Crystal record: FePdSn4 (I422)

FePdSn4 was built from FePdPb4 (I422; itself made from RhPb2 by substitution) by replacing Pb by Sn.

Method
Our DFT code relaxed the cell in PBEsol, with our DFT code's soft PAW datasets, plane waves to 420 eV, Gaussian smearing of 0.1 eV. That geometry also served for r2SCAN (VASP). A copy was also relaxed with the machine-learned potential SevenNet-0.

Computing times, on virtual CPUs of a shared Intel Xeon (Granite Rapids) server
Method | k-points | One run
PBEsol (our DFT code) | 8×8×8 | 2.2 min on 2 CPUs
r2SCAN (VASP) | 8×8×8 | not given
SevenNet-0 | n/a | under 1 s on 1 CPU
One run is the wall time to compute the 6-atom cell from scratch, at fixed geometry with those k-points, plus any analysis of its bands, orbitals and charges, which differs between methods.

The density of states is a broadened average over interpolated bands, and can be 20% or more from the value at the Fermi level itself. Bulk FePdSn4 was computed with parallel spins. At its relaxed geometry under PBEsol, the lower of two antiparallel starts ends within 15 meV per magnetic atom, so the true order is left open.

Structure
The crystal is tetragonal (I422). Its primitive cell in extended XYZ format, in Å:
6
Lattice="-3.2252 3.2252 2.7857 3.2252 -3.2252 2.7857 3.2252 3.2252 -2.7857" pbc="T T T"
Fe 0 0 2.786
Pd 0 0 0
Sn 2.174 1.051 1.393
Sn -1.051 2.174 1.393
Sn 4.276 -1.051 1.393
Sn 1.051 4.276 1.393

Properties
Formation energy (eV/atom): PBEsol gives −0.207, SevenNet-0 gives −0.169
Spin moment per atom (μB): PBEsol gives 0.19, r2SCAN gives 0.30
Volume per atom (Å³): PBEsol gives 19.32, SevenNet-0 gives 20.62
Bulk modulus (GPa): SevenNet-0 gives 70
Density of states within 0.4 eV of E_F (states/eV per atom): PBEsol gives 0.59, r2SCAN gives 0.49

It has no band gap in PBEsol.

Stability
At 0 K, SevenNet-0 finds no imaginary vibration in a supercell of 48 atoms.